Computed properties of Fe3RuZn12 (Amm2)

Fe3RuZn12 was modelled from RuZn3 (I4/mmm) by replacing 75% of the Ru by Fe in an ordered pattern.

How was it computed?
The DFT code relaxed the cell in PBEsol, with the DFT code's soft PAW datasets, plane waves to 420 eV, Gaussian smearing of 0.1 eV. That geometry also served for the hybrid HSE06.

Computing times, on virtual CPUs of a shared AMD EPYC server
Method | k-points | One run
PBEsol | 6×6×6 | 2.7 min on 2 CPUs
r2SCAN | 6×6×6 | 2.5 min on 2 CPUs
HSE06 | 6×6×6 | 7.9 min on 16 CPUs
HSE12s | 6×6×6 | 3.7 min on 16 CPUs
PBEsol+DMFT (w2dynamics) | 8×6×8 | not given
One run is the wall time to compute the 16-atom cell from scratch, at fixed geometry with those k-points, plus any analysis of its bands, orbitals and charges, which differs between methods. DMFT's k-points and times are for primitive cells, which can have fewer atoms, and one run covers its bands and all the iterations of its loop.

HSE06 tends to make a metal's bands too wide and its moments too large, so a GGA is often nearer to measurement. Bulk Fe3RuZn12 was computed with parallel spins. At its relaxed geometry under PBEsol, the lower of two antiparallel starts ends about 30 meV per magnetic atom lower, so the moment, gap and stability given are not the ground state's.

Where are the atoms?
data_Fe3RuZn12
_symmetry_space_group_name_H-M 'Amm2'
_symmetry_Int_Tables_number 38
_cell_length_a 5.186
_cell_length_b 5.184
_cell_length_c 15.196
_cell_angle_alpha 90
_cell_angle_beta 90
_cell_angle_gamma 90
loop_
_atom_site_label
_atom_site_fract_x
_atom_site_fract_y
_atom_site_fract_z
Zn1 0.2524 0.2481 0.4982
Zn2 0.2507 0.2506 0.2514
Zn3 0 0 0.6285
Zn4 0.5 0 0.1285
Zn5 0.5 0 0.8717
Zn6 0 0 0.3724
Fe1 0 0 0.8815
Fe2 0.5 0 0.3816
Fe3 0.5 0 0.6196
Ru1 0 0 0.1177

What does the calculation predict?
Property | Method and value
Formation energy (eV/atom) | PBEsol gives −0.041
Spin moment per atom (μB) | PBEsol gives 0.28, HSE06 gives 0.43
Volume per atom (Å³) | PBEsol gives 12.77

It has no band gap in PBEsol, and the states at the Fermi level are mainly Fe d. It has none in HSE06 or HSE12s either. Dynamical mean-field theory (PBEsol+DMFT in w2dynamics; U = 6.6 eV and J = 0.82 eV on Fe d; U = 4.7 eV and J = 0.62 eV on Ru d) describes the paramagnet at 600 K. Such results depend on U and J. The paramagnet is a bad metal, in which d electrons of Fe scatter too strongly to form quasiparticles, so it has no mass enhancement. It has unscreened d moments of up to 1.7 μB.

What is known of its stability?
At 0 K, the machine-learned potential PET-OMat-S finds no imaginary vibration in a supercell of 64 atoms. Its PBEsol energy of mixing from RuZn3 and FeZn3 in the I4/mmm structure is −5 meV/atom.